Relaxed structures: PbSiS3

A uniaxial stress strained PbSiS3 along [0001]. Positive strain is tensile. Indices refer to the conventional cell of the ordered crystal (R3c). The atoms and the rest of the lattice relaxed, so that the only stress is the imposed one.

PbSiS3 (R3c), -2% uniaxial strain along [0001], relaxed in PBEsol (Quantum ESPRESSO):
{"group": "R3c", "cell": {"a": 6.626, "c": 20.833}, "sites": [["Pb", "6a", 0, 0, 0.3641], ["S", "18b", 0.0554, 0.3345, 0.762], ["Si", "6a", 0, 0, 0.1001]]}

PbSiS3 (R3c), -1% uniaxial strain along [0001], relaxed in PBEsol (Quantum ESPRESSO):
{"group": "R3c", "cell": {"a": 6.612, "c": 21.046}, "sites": [["Pb", "6a", 0, 0, 0.3636], ["S", "18b", 0.0534, 0.3346, 0.7622], ["Si", "6a", 0, 0, 0.0998]]}

PbSiS3 (R3c), +1% uniaxial strain along [0001], relaxed in PBEsol (Quantum ESPRESSO):
{"group": "R3c", "cell": {"a": 6.583, "c": 21.471}, "sites": [["Pb", "6a", 0, 0, 0.1375], ["S", "18b", 0.0016, 0.3824, 0.5707], ["Si", "6a", 0, 0, 0.4005]]}

PbSiS3 (R3c), +2% uniaxial strain along [0001], relaxed in PBEsol (Quantum ESPRESSO):
{"group": "R3c", "cell": {"a": 6.568, "c": 21.683}, "sites": [["Pb", "6a", 0, 0, 0.1379], ["S", "18b", 0.0016, 0.3804, 0.5705], ["Si", "6a", 0, 0, 0.4007]]}

PbSiS3 (R3c), +2% uniaxial strain along [0001], other dimensions held, relaxed in PBEsol (Quantum ESPRESSO):
{"group": "R3c", "cell": {"a": 6.598, "c": 21.683}, "sites": [["Pb", "6a", 0, 0, 0.3613], ["S", "18b", 0.0462, 0.3375, 0.7631], ["Si", "6a", 0, 0, 0.0994]]}
